Relaxed structures: HfC

Films of HfC with (110) faces were cut to different thicknesses. Each has the bulk's composition, and bare surfaces. The in-plane lattice was held at the bulk's, and all atoms relaxed.

HfC (F-43m), relaxed in PBE (GPAW):
{"group": "F-43m", "cell": {"a": 5.053}, "sites": [["C", "4a", 0, 0, 0], ["Hf", "4c", 0.25, 0.25, 0.25]]}

The (110) surface of HfC (F-43m), 3.6 Å film, relaxed in PBE (GPAW):
4
Lattice="5.0531 0 0 0 3.573 0 0 0 14.7821" pbc="T T F"
Hf 3.734 0 6.597
C 2.582 1.787 6.634
C 0.055 0 8.148
Hf 1.208 1.787 8.185

The (110) surface of HfC (F-43m), 7.1 Å film, relaxed in PBE (GPAW):
8
Lattice="5.0531 0 0 0 3.573 0 0 0 18.3463" pbc="T T F"
Hf 3.755 0 6.561
C 2.611 1.787 6.618
C 5.014 0 8.249
Hf 1.252 1.787 8.266
Hf 3.778 0 10.08
C 2.488 1.787 10.097
C 0.085 0 11.729
Hf 1.229 1.787 11.785

The (110) surface of HfC (F-43m), 10.7 Å film, relaxed in PBE (GPAW):
12
Lattice="5.0531 0 0 0 3.573 0 0 0 21.9106" pbc="T T F"
Hf 3.786 0 6.556
C 2.644 1.787 6.615
C 5.025 0 8.261
Hf 1.265 1.787 8.257
Hf 3.745 0 10.055
C 2.483 1.787 10.082
C 5.009 0 11.829
Hf 1.219 1.787 11.855
C 2.499 1.787 13.65
Hf 3.792 0 13.653
C 0.118 0 15.296
Hf 1.259 1.787 15.355

The (110) surface of HfC (F-43m), 14.3 Å film, relaxed in PBE (GPAW):
16
Lattice="5.0531 0 0 0 3.573 0 0 0 25.4748" pbc="T T F"
Hf 3.803 0 6.549
C 2.663 1.787 6.609
C 5.041 0 8.256
Hf 1.281 1.787 8.25
Hf 3.759 0 10.05
C 2.498 1.787 10.073
C 5.004 0 11.84
Hf 1.217 1.787 11.845
Hf 3.743 0 13.63
C 2.478 1.787 13.635
C 5.024 0 15.401
Hf 1.233 1.787 15.425
Hf 3.807 0 17.225
C 2.514 1.787 17.219
C 0.136 0 18.866
Hf 1.277 1.787 18.926
